Hexagonal TiWInC from first principles

This crystal was modelled from TiVInC (P63mc) by replacing V by W.

We optimised the atoms and lattice with plane-wave r2SCAN in our DFT code, keeping the symmetry. For comparison we relaxed it with the hybrid HSE06 (our DFT code) and PBEsol (our DFT code).

Computing times, on virtual CPUs of a shared AMD EPYC server
Method | k-points | One run
r2SCAN (our DFT code) | 13×13×3 | 54 s on 1 CPU
PBEsol (our DFT code) | 13×13×3 | 28 s on 1 CPU
LAK (VASP) | 13×13×3 | not given
TM (VASP) | 13×13×3 | not given
HSE06 (our DFT code) | 11×11×3 | 66 s on 6 CPUs
One run is the wall time to compute the 8-atom cell from scratch, at fixed geometry with those k-points, plus any analysis of its bands, orbitals and charges, which differs between methods.

The formation energy's elemental references include diamond-cubic C. The resistivity is only the part that phonons cause in a perfect, ordered crystal, by the Boltzmann equation with harmonic phonons and no thermal expansion. In tests, half of 74 compounds measured 1.1 to 2 times r2SCAN's value, or 1.2 to 2.1 times PBEsol's, in part from their defects. A quarter measured more, carbides often several times as much, and a few about a third less than was computed. Spin-orbit coupling is left out, and can matter with W: in tests with Ta, W, Re, Ir and Pt, leaving it out put the resistivity 4 to 36% low. The mean over directions is the inverse of the mean conductivity, and is near a polycrystal's value. HSE06 tends to make a metal's bands too wide and its moments too large, so a GGA is often nearer to measurement.

data_TiWInC
_symmetry_space_group_name_H-M 'P63mc'
_symmetry_Int_Tables_number 186
_cell_length_a 3.094
_cell_length_b 3.094
_cell_length_c 14.076
_cell_angle_alpha 90
_cell_angle_beta 90
_cell_angle_gamma 120
loop_
_atom_site_label
_atom_site_fract_x
_atom_site_fract_y
_atom_site_fract_z
C1 0 0 0.4237
Ti1 0.3333 0.6667 0.0023
W1 0.3333 0.6667 0.3414
In1 0.6667 0.3333 0.1726

At 0 K, r2SCAN finds no imaginary vibration in a supercell of 400 atoms.

Property | r2SCAN | HSE06 | PBEsol
Formation energy (eV/atom) | −0.415 | −0.400 | −0.411
Volume per atom (Å³) | 14.59 | 14.44 | 14.32
Resistivity from phonons at 300 K (mean over directions), in μΩ cm | 26.2 | n/a | 23.0
Bulk modulus (GPa) | n/a | n/a | 177

It has no band gap in r2SCAN, and the states at the Fermi level are mainly Ti d and W d. It has none in HSE06 either.